Computed properties of NaBi2TaO6 (R3)

The starting structure is a calculated one from the Alexandria database (agm004951539).

Structure relaxed by r2SCAN in our DFT code. Also run on that structure: the hybrid HSE06 (our DFT code). Relaxed separately: PBEsol (our DFT code).

Computing times, on virtual CPUs of a shared AMD EPYC server
Method | k-points | One run
r2SCAN (our DFT code) | 6×6×6 | 66 s on 1 CPU
PBEsol (our DFT code) | 6×6×6 | 38 s on 1 CPU
r2SCAN+D3(BJ)-ATM (our DFT code) | 6×6×6 | 49 s on 1 CPU
mBEEF (VASP) | 6×6×6 | not given
HSE06 (our DFT code) | 3×3×3 | 39 s on 1 CPU
HSEsol (VASP) | 3×3×3 | not given
One run is the wall time to compute the 10-atom cell from scratch, at fixed geometry with those k-points, plus any analysis of its bands, orbitals and charges, which differs between methods.

Spin-orbit coupling is left out of the properties listed below, though the crystal holds Bi. A static permittivity above about 25 can be sensitive to the pseudopotential for Ta. Programs then differ by 10 to 40%, and two that agree can share an error.

data_NaBi2TaO6
_symmetry_space_group_name_H-M 'R3'
_symmetry_Int_Tables_number 146
_cell_length_a 5.821
_cell_length_b 5.821
_cell_length_c 14.642
_cell_angle_alpha 90
_cell_angle_beta 90
_cell_angle_gamma 120
loop_
_atom_site_label
_atom_site_fract_x
_atom_site_fract_y
_atom_site_fract_z
O1 0.0651 0.6513 0.2745
O2 0.0864 0.3418 0.1151
Na1 0 0 0.001
Ta1 0 0 0.5077
Bi1 0 0 0.2239
Bi2 0 0 0.7181

Na has 6 O at 2.30 to 2.45 Å; Ta has 6 O at 1.92 to 2.11 Å; Bi has 6 O at 2.22 to 2.59 Å.

At 0 K, r2SCAN finds no imaginary vibration at the zone centre.

Property | Method and value
Band gap (eV) | r2SCAN gives 3.59, HSE06 gives 4.29, PBEsol gives 3.14
Formation energy (eV/atom) | r2SCAN gives −2.039, PBEsol gives −1.938
Volume per atom (Å³) | r2SCAN gives 14.32, PBEsol gives 14.25
Mean static permittivity | r2SCAN gives 29.4, PBEsol gives 27.9
Bulk modulus (GPa) | PBEsol gives 72
Harmonic-mean electron mass (m_e) | r2SCAN gives 0.989, PBEsol gives 0.868

In r2SCAN the gap is indirect; the valence edge is mainly O p.